Relaxed structures: MgCd2ZnS4

In MgCd2ZnS4, every S atom was replaced by O, Se or Te. Each began in the structure of MgCd2ZnS4, and the atoms and the lattice relaxed within its symmetry.

MgCd2ZnTe4 (Cm), relaxed in PBEsol (VASP):
{"group": "Cm", "cell": {"a": 16.699, "b": 4.497, "c": 7.82, "beta": 117.85}, "sites": [["Cd", "2a", 0.2479, 0.5, 0.08], ["Cd", "2a", 0.256, 0, 0.5893], ["Mg", "2a", 0.4977, 0, 0.4963], ["Te", "2a", 0.1802, 0, 0.1838], ["Te", "2a", 0.1854, 0.5, 0.6822], ["Te", "2a", 0.4383, 0.5, 0.2594], ["Te", "2a", 0.4461, 0, 0.7913], ["Zn", "2a", 0.0004, 0, 0.003]]}

MgCd2ZnSe4 (Cm), held on the lattice of MgCd2ZnS4, relaxed in PBEsol (VASP):
{"group": "Cm", "cell": {"a": 14.839, "b": 4.005, "c": 6.953, "beta": 117.91}, "sites": [["Cd", "2a", 0.2352, 0.5, 0.0329], ["Cd", "2a", 0.2702, 0, 0.6145], ["Mg", "2a", 0.482, 0, 0.49], ["Se", "2a", 0.1692, 0.5, 0.6293], ["Se", "2a", 0.1915, 0, 0.1969], ["Se", "2a", 0.4304, 0.5, 0.2585], ["Se", "2a", 0.4608, 0, 0.8232], ["Zn", "2a", 0.0126, 0, 0.04]]}
